Relaxed structures: TiAg

One point defect at a time was put into TiAg: Ag vacancy; Ti interstitial; C interstitial. The perfect cell has 32 atoms. Its lattice was held, and the atoms relaxed.

A neutral Ag vacancy in TiAg (P4/nmm), 32-atom cell, relaxed in LDA:
{"group": "I4mm", "cell": {"a": 8.036, "c": 15.873}, "sites": [["Ag", "2a", 0, 0, 0.8121], ["Ag", "4b", 0, 0.5, 0.3122], ["Ag", "8c", 0.2459, 0.2459, 0.3113], ["Ag", "8d", 0, 0.2462, 0.4367], ["Ag", "8d", 0, 0.2506, 0.9381], ["Ti", "2a", 0, 0, 0.0664], ["Ti", "2a", 0, 0, 0.5683], ["Ti", "4b", 0, 0.5, 0.0666], ["Ti", "8c", 0.249, 0.249, 0.5665], ["Ti", "8d", 0, 0.2485, 0.1835], ["Ti", "8d", 0, 0.2516, 0.6849]]}

A neutral Ti interstitial in TiAg (P4/nmm), 32-atom cell, relaxed in LDA:
{"group": "Fmm2", "cell": {"a": 11.365, "b": 11.365, "c": 15.873}, "sites": [["Ag", "8c", 0, 0.1238, 0.066], ["Ag", "8c", 0, 0.1261, 0.5704], ["Ag", "8d", 0.1194, 0, 0.4427], ["Ag", "8d", 0.1472, 0, 0.9585], ["Ag", "16e", 0.125, 0.2491, 0.9418], ["Ag", "16e", 0.2417, 0.128, 0.5709], ["Ti", "4a", 0, 0, 0.844], ["Ti", "8c", 0, 0.1132, 0.3124], ["Ti", "8c", 0, 0.172, 0.802], ["Ti", "8d", 0.123, 0, 0.6978], ["Ti", "8d", 0.1283, 0, 0.1928], ["Ti", "16e", 0.1283, 0.2414, 0.1899], ["Ti", "16e", 0.2477, 0.125, 0.8127]]}

A neutral C interstitial in TiAg (P4/nmm), 32-atom cell, relaxed in LDA:
{"group": "I4mm", "cell": {"a": 8.036, "c": 15.873}, "sites": [["Ag", "2a", 0, 0, 0.4423], ["Ag", "2a", 0, 0, 0.9284], ["Ag", "4b", 0, 0.5, 0.4435], ["Ag", "8c", 0.248, 0.248, 0.4418], ["Ag", "8d", 0, 0.25, 0.3161], ["Ag", "8d", 0, 0.254, 0.8144], ["C", "2a", 0, 0, 0.0594], ["Ti", "2a", 0, 0, 0.1912], ["Ti", "2a", 0, 0, 0.6906], ["Ti", "4b", 0, 0.5, 0.1879], ["Ti", "8c", 0.2489, 0.2489, 0.6894], ["Ti", "8d", 0, 0.2473, 0.5719], ["Ti", "8d", 0, 0.253, 0.0686]]}
